Relaxed structures: WO2

Films of WO2 with (101) faces were cut to different thicknesses. Each has the bulk's composition, and bare surfaces. The in-plane lattice was held at the bulk's, and all atoms relaxed.

The (101) surface of WO2 (P42/mnm), 4.7 Å film, relaxed in r2SCAN (VASP):
12
Lattice="4.9807 0 0 0 5.6569 0 0 0 16.6813" pbc="T T F"
O 3.784 0.812 6.511
O 3.687 3.64 6.511
W 2.677 2.11 7.286
W 4.794 4.938 7.286
O 1.336 0.598 7.724
O 1.154 3.426 7.724
O 3.644 2.502 8.957
O 3.827 5.33 8.957
W 2.304 0.99 9.396
W 0.187 3.818 9.396
O 1.197 2.288 10.171
O 1.293 5.116 10.171

The (101) surface of WO2 (P42/mnm), 7.1 Å film, relaxed in r2SCAN (VASP):
18
Lattice="4.9807 0 0 0 5.6569 0 0 0 19.0407" pbc="T T F"
O 3.793 0.85 6.6
O 3.678 3.678 6.6
W 2.599 2.121 7.241
W 4.872 4.949 7.241
O 1.373 0.546 7.728
O 1.117 3.374 7.728
O 3.574 2.524 8.891
O 3.897 5.352 8.891
W 2.49 0.91 9.52
W 0 3.739 9.52
O 1.084 2.126 10.149
O 1.407 4.954 10.149
O 3.608 1.275 11.313
O 3.863 4.103 11.313
W 0.109 2.529 11.8
W 2.382 5.357 11.8
O 1.187 0.971 12.441
O 1.303 3.799 12.441

The (101) surface of WO2 (P42/mnm), 9.4 Å film, relaxed in r2SCAN (VASP):
24
Lattice="4.9807 0 0 0 5.6569 0 0 0 21.4" pbc="T T F"
O 3.852 1.03 6.519
O 3.619 3.858 6.519
W 2.636 2.25 7.264
W 4.835 5.079 7.264
O 1.386 0.701 7.677
O 1.105 3.529 7.677
O 3.575 2.718 8.89
O 3.896 5.546 8.89
W 2.424 1.112 9.414
W 0.066 3.941 9.414
O 0.96 2.249 10.16
O 1.53 5.078 10.16
O 3.45 1.121 11.24
O 4.021 3.949 11.24
W 4.914 2.258 11.986
W 2.557 5.086 11.986
O 1.085 0.653 12.51
O 1.405 3.481 12.51
O 3.876 2.67 13.723
O 3.595 5.498 13.723
W 0.146 1.12 14.136
W 2.344 3.948 14.136
O 1.362 2.34 14.881
O 1.129 5.169 14.881
